Relaxed structures: Si3N4

In Si3N4, one Si atom in 12 (site 1 of 2) was replaced by Mg or Pt. All runs used one cell of 28 atoms, in which the atoms and the lattice relaxed.

Si3N4 (P31c), relaxed in optPBE-vdW (VASP):
{"group": "P31c", "cell": {"a": 7.816, "c": 5.665}, "sites": [["N", "2a", 0, 0, 0.2932], ["N", "2b", "1/3", "2/3", 0.4433], ["N", "6c", 0.0035, 0.3184, 0.5387], ["N", "6c", 0.0458, 0.6555, 0.7725], ["Si", "6c", 0.082, 0.5698, 0.4997], ["Si", "6c", 0.0862, 0.2535, 0.7924]]}

Si3N4 (P31c), relaxed in r2SCAN+D3(BJ) (our DFT code):
{"group": "P31c", "cell": {"a": 7.731, "c": 5.604}, "sites": [["N", "2a", 0, 0, 0.2068], ["N", "2b", "1/3", "2/3", 0.057], ["N", "6c", 0.0027, 0.3181, 0.9609], ["N", "6c", 0.0456, 0.6555, 0.7276], ["Si", "6c", 0.082, 0.5696, 0.0004], ["Si", "6c", 0.0862, 0.2535, 0.7076]]}

Mg substituting for Si (site 1 of 2) in Si3N4 (P31c), 1 in 12, spin-polarized, relaxed in HSE06 (our DFT code):
28
Lattice="0.0272 0.0629 5.676 7.8493 0.0079 0.0377 -3.9178 6.7684 0.0562" pbc="T T T"
Mg 0.291 6.238 0.093
N -0.042 4.291 0.349
Si 1.657 0.572 1.189
Si 3.605 5.085 1.232
N 7.844 0.025 1.263
Si 6.612 1.214 1.313
N 1.742 2.34 1.343
N 5.089 4.14 1.333
N 5.074 0.457 1.481
N 2.49 0.088 2.648
N -1.168 2.278 2.649
N 2.756 4.621 2.67
Si 4.124 0.639 2.918
Si 2.359 2.941 2.877
Si 5.316 3.361 2.893
N 3.946 2.324 3.215
N 7.85 0.054 4.03
Si 2.619 5.695 4.032
N 1.141 6.481 3.989
Si -0.308 1.749 4.058
N -2.199 4.485 4.15
Si -2.266 6.265 4.111
N 1.199 2.681 4.17
N 6.564 2.152 5.501
N 2.659 4.73 5.52
N -1.553 6.828 5.516
Si 1.463 3.47 5.697
Si -1.651 3.843 5.666

Mg substituting for Si (site 1 of 2) in Si3N4 (P31c), 1 in 12, spin-polarized, relaxed in PBEsol (our DFT code):
28
Lattice="0.0284 0.0584 5.6694 7.885 0.008 0.0391 -3.9355 6.7946 0.0497" pbc="T T T"
Mg 0.301 6.202 0.116
N -0.052 4.287 0.422
Si 1.671 0.59 1.188
Si 3.616 5.095 1.224
N 7.879 0.03 1.257
Si 6.599 1.215 1.297
N 1.779 2.342 1.329
N 5.098 4.159 1.324
N 5.084 0.478 1.438
N 2.513 0.085 2.641
N -1.184 2.278 2.639
N 2.769 4.633 2.673
Si 4.171 0.645 2.873
Si 2.375 2.939 2.879
Si 5.334 3.372 2.885
N 3.967 2.328 3.227
N 7.891 0.054 4.008
Si -0.293 1.776 4.033
Si 2.623 5.711 4.028
N 1.151 6.527 3.995
N -2.225 4.497 4.139
Si -2.269 6.258 4.078
N 1.222 2.669 4.167
N 6.626 2.181 5.485
N 2.65 4.758 5.515
N -1.559 6.807 5.507
Si 1.409 3.508 5.705
Si -1.608 3.9 5.672

Mg substituting for Si (site 1 of 2) in Si3N4 (P31c), 1 in 12, spin-polarized, relaxed in r2SCAN (our DFT code):
28
Lattice="0.027 0.0624 5.676 7.8492 0.0131 0.0374 -3.9132 6.7741 0.0557" pbc="T T T"
Mg 0.303 6.215 0.118
N -0.045 4.284 0.395
Si 1.659 0.577 1.188
Si 3.603 5.095 1.231
N 7.844 0.033 1.257
Si 6.597 1.217 1.305
N 1.756 2.343 1.333
N 5.084 4.149 1.328
N 5.071 0.469 1.473
N 2.495 0.083 2.643
N -1.168 2.275 2.646
N 2.753 4.633 2.672
Si 4.132 0.645 2.902
Si 2.358 2.951 2.875
Si 5.32 3.368 2.888
N 3.947 2.33 3.215
N 7.853 0.059 4.024
Si 2.622 5.705 4.034
N 1.142 6.499 4
Si -0.3 1.756 4.051
N -2.2 4.486 4.147
Si -2.258 6.259 4.1
N 1.208 2.677 4.168
N 6.576 2.166 5.496
N 2.65 4.747 5.521
N -1.545 6.818 5.514
Si 1.438 3.489 5.698
Si -1.627 3.861 5.671

Mg substituting for Si (site 1 of 2) in Si3N4 (P31c), 1 in 12, spin-polarized, relaxed in optPBE-vdW (VASP):
28
Lattice="0.0277 0.055 5.704 7.9252 0.0113 0.0382 -3.9528 6.8371 0.046" pbc="T T T"
Mg 0.294 6.249 0.113
N -0.049 4.323 0.424
Si 1.68 0.595 1.193
Si 3.638 5.127 1.229
N 7.919 0.03 1.262
Si 6.631 1.22 1.297
N 1.79 2.359 1.336
N 5.128 4.183 1.331
N 5.105 0.484 1.446
N 2.525 0.079 2.653
N -1.188 2.283 2.653
N 2.782 4.667 2.686
Si 4.193 0.644 2.893
Si 2.387 2.967 2.895
Si 5.369 3.391 2.902
N 3.988 2.341 3.241
N 7.93 0.052 4.032
Si 2.634 5.749 4.05
N 1.152 6.564 4.02
Si -0.294 1.781 4.056
Si -2.276 6.295 4.099
N 1.225 2.692 4.189
N -2.224 4.521 4.164
N 6.659 2.187 5.515
N 2.668 4.786 5.545
N -1.569 6.864 5.53
Si 1.42 3.53 5.739
Si -1.612 3.909 5.707

Mg substituting for Si (site 1 of 2) in Si3N4 (P31c), 1 in 12, spin-polarized, relaxed in r2SCAN+D3(BJ) (our DFT code):
28
Lattice="0.0283 0.0628 5.6598 7.8254 0.011 0.0392 -3.9032 6.7541 0.0552" pbc="T T T"
Mg 0.302 6.195 0.124
N -0.047 4.268 0.402
Si 1.657 0.574 1.182
Si 3.59 5.08 1.228
N 7.822 0.032 1.252
Si 6.577 1.212 1.3
N 1.752 2.335 1.333
N 5.066 4.136 1.326
N 5.058 0.465 1.474
N 2.49 0.078 2.632
N -1.159 2.275 2.633
N 2.739 4.62 2.664
Si 4.119 0.642 2.898
Si 2.351 2.942 2.871
Si 5.304 3.357 2.882
N 3.935 2.322 3.217
N 7.83 0.058 4.012
Si -0.3 1.751 4.036
Si 2.613 5.687 4.023
N 1.136 6.477 3.994
N -2.194 4.474 4.135
Si -2.251 6.242 4.086
N 1.203 2.669 4.158
N 6.549 2.156 5.478
N 2.644 4.729 5.505
N -1.535 6.804 5.494
Si 1.436 3.477 5.684
Si -1.626 3.85 5.654

Pt substituting for Si (site 1 of 2) in Si3N4 (P31c), 1 in 12, relaxed in HSE06 (our DFT code):
28
Lattice="-0.0137 0.0197 5.6417 7.7555 0.1052 -0.0191 -3.7868 6.8017 0.0328" pbc="T T T"
Pt 0.539 5.997 0.108
N -0.076 4.264 0.374
N 0.002 0.012 1.194
Si 1.682 0.554 1.209
Si 6.482 1.308 1.152
N 4.972 4.207 1.22
Si 3.567 5.229 1.209
N 4.929 0.682 1.293
N 1.785 2.334 1.285
N -1.157 2.241 2.568
N 2.685 4.743 2.632
N 2.51 0.092 2.664
Si 4.123 0.757 2.818
Si 2.335 3.018 2.817
Si 5.249 3.427 2.774
N 3.897 2.432 3.18
Si -0.297 1.724 3.97
Si 2.651 5.846 3.96
N -3.742 6.809 4.017
N 1.284 6.836 4.049
N 1.198 2.673 4.091
N -2.182 4.465 4.065
Si -2.109 6.22 4.052
N 6.533 2.246 5.343
N 2.442 4.892 5.505
N -1.383 6.658 5.535
Si 1.365 3.416 5.64
Si -1.684 3.801 5.589

Pt substituting for Si (site 1 of 2) in Si3N4 (P31c), 1 in 12, relaxed in PBEsol (our DFT code):
28
Lattice="-0.0173 0.0182 5.6628 7.7778 0.0988 -0.024 -3.8036 6.8227 0.0334" pbc="T T T"
Pt 0.543 6.011 0.106
N -0.08 4.273 0.392
Si 6.501 1.308 1.149
N 0 0.012 1.197
Si 1.686 0.551 1.214
N 4.977 4.211 1.22
Si 3.569 5.238 1.209
N 4.936 0.686 1.288
N 1.788 2.334 1.289
N -1.16 2.256 2.571
N 2.685 4.748 2.635
N 2.514 0.093 2.676
Si 4.132 0.755 2.823
Si 2.336 3.019 2.828
Si 5.258 3.433 2.779
N 3.905 2.433 3.2
Si -0.305 1.726 3.981
Si 2.652 5.855 3.968
N -3.757 6.829 4.034
N 1.29 6.86 4.049
N 1.194 2.675 4.105
N -2.196 4.48 4.08
Si -2.118 6.238 4.069
N 6.542 2.249 5.354
N 2.442 4.898 5.518
Si -1.699 3.82 5.612
N -1.391 6.665 5.563
Si 1.36 3.419 5.661

Pt substituting for Si (site 1 of 2) in Si3N4 (P31c), 1 in 12, relaxed in r2SCAN (our DFT code):
28
Lattice="-0.0133 0.0223 5.6512 7.7658 0.1006 -0.0184 -3.7961 6.8117 0.0356" pbc="T T T"
Pt 0.532 6.007 0.119
N -0.079 4.257 0.379
N -0.001 0.013 1.197
Si 1.68 0.557 1.213
Si 6.491 1.307 1.157
N 4.98 4.209 1.225
Si 3.572 5.231 1.212
N 4.93 0.697 1.301
N 1.789 2.339 1.291
N -1.154 2.248 2.573
N 2.687 4.749 2.635
N 2.508 0.091 2.667
Si 4.119 0.758 2.824
Si 2.338 3.026 2.826
Si 5.26 3.429 2.782
N 3.902 2.435 3.192
Si -0.296 1.727 3.978
Si 2.649 5.85 3.967
N -3.752 6.82 4.028
N 1.281 6.837 4.037
N 1.199 2.679 4.101
N -2.183 4.472 4.075
Si -2.117 6.229 4.061
N 6.535 2.24 5.351
N 2.457 4.891 5.511
N -1.399 6.678 5.545
Si -1.688 3.803 5.6
Si 1.372 3.424 5.652

Pt substituting for Si (site 1 of 2) in Si3N4 (P31c), 1 in 12, relaxed in optPBE-vdW (VASP):
28
Lattice="-0.0122 0.0245 5.7013 7.8323 0.0977 -0.0169 -3.8319 6.8692 0.0376" pbc="T T T"
Pt 0.533 6.06 0.129
N -0.08 4.288 0.389
N -0.003 0.014 1.207
Si 1.693 0.56 1.223
Si 6.546 1.316 1.172
N 5.024 4.242 1.24
Si 3.603 5.271 1.222
N 4.969 0.713 1.316
N 1.807 2.356 1.304
N -1.161 2.273 2.595
N 2.528 0.093 2.691
N 2.71 4.785 2.658
Si 5.305 3.457 2.811
Si 4.154 0.763 2.852
Si 2.357 3.048 2.854
N 3.934 2.453 3.23
Si -0.301 1.743 4.013
Si 2.669 5.895 4
N 1.208 2.7 4.138
N -2.202 4.512 4.114
Si -2.139 6.283 4.098
N -3.788 6.878 4.063
N 1.293 6.891 4.067
N 6.589 2.257 5.4
N 2.483 4.927 5.559
N -1.421 6.736 5.596
Si 1.384 3.45 5.703
Si -1.703 3.839 5.652

Pt substituting for Si (site 1 of 2) in Si3N4 (P31c), 1 in 12, relaxed in r2SCAN+D3(BJ) (our DFT code):
28
Lattice="-0.0141 0.0214 5.635 7.7418 0.0985 -0.0196 -3.7859 6.7941 0.0352" pbc="T T T"
Pt 0.531 5.989 0.119
N -0.08 4.242 0.392
Si 6.47 1.303 1.149
N -0.002 0.013 1.191
Si 1.676 0.554 1.208
N 4.961 4.195 1.221
Si 3.558 5.216 1.206
N 4.91 0.7 1.294
N 1.785 2.329 1.288
N -1.147 2.246 2.56
N 2.671 4.736 2.624
N 2.502 0.085 2.657
Si 4.106 0.756 2.817
Si 2.329 3.016 2.819
Si 5.244 3.418 2.773
N 3.889 2.428 3.191
Si -0.297 1.721 3.963
Si 2.639 5.832 3.953
Si -2.111 6.212 4.048
N -3.741 6.801 4.014
N 1.278 6.822 4.027
N 1.193 2.669 4.09
N -2.177 4.461 4.063
N 6.509 2.232 5.329
N 2.449 4.873 5.492
N -1.394 6.663 5.527
Si 1.365 3.411 5.638
Si -1.686 3.793 5.586
